Relaxed structures: AlGaP2

Films of AlGaP2 with (001) faces were cut to different thicknesses. Each has the bulk's composition, and bare surfaces. Indices refer to the conventional cell of the ordered crystal (Pmmn). On the cubic axes of the simpler crystal in which Ga and Al aren't told apart, (001) is of the type {110}. The in-plane lattice was held at the bulk's, and all atoms relaxed.

The (001) surface of AlGaP2 (Pmmn), 7.2 Å film, relaxed in PBEsol (VASP):
8
Lattice="3.5846 0 0 0 5.0379 0 0 0 18.5101" pbc="T T F"
P 1.792 0 6.494
Ga 1.792 2.519 6.752
Al 0 0 8.145
P 0 2.519 8.398
P 1.792 0 10.112
Al 1.792 2.519 10.365
Ga 0 0 11.758
P 0 2.519 12.016

The (001) surface of AlGaP2 (Pmmn), 14.4 Å film, relaxed in PBEsol (VASP):
16
Lattice="3.5846 0 0 0 5.0379 0 0 0 25.7244" pbc="T T F"
P 1.792 0 6.552
Ga 1.792 2.519 6.699
Al 0 0 8.236
P 0 2.519 8.362
P 1.792 0 10.122
Al 1.792 2.519 10.188
Ga 0 0 11.929
P 0 2.519 11.908
P 1.792 0 13.817
Ga 1.792 2.519 13.795
Al 0 0 15.536
P 0 2.519 15.602
P 1.792 0 17.363
Al 1.792 2.519 17.489
Ga 0 0 19.026
P 0 2.519 19.173

The (001) surface of AlGaP2 (Pmmn), 21.6 Å film, relaxed in PBEsol (VASP):
24
Lattice="3.5846 0 0 0 5.0379 0 0 0 32.9388" pbc="T T F"
P 1.792 0 6.539
Ga 1.792 2.519 6.697
Al 0 0 8.22
P 0 2.519 8.373
P 1.792 0 10.112
Al 1.792 2.519 10.181
Ga 0 0 11.93
P 0 2.519 11.906
P 1.792 0 13.818
Ga 1.792 2.519 13.75
Al 0 0 15.575
P 0 2.519 15.583
P 1.792 0 17.356
Al 1.792 2.519 17.364
P 0 2.519 19.121
Ga 0 0 19.188
P 1.792 0 21.033
Ga 1.792 2.519 21.008
Al 0 0 22.758
P 0 2.519 22.827
P 1.792 0 24.566
Al 1.792 2.519 24.719
Ga 0 0 26.241
P 0 2.519 26.4
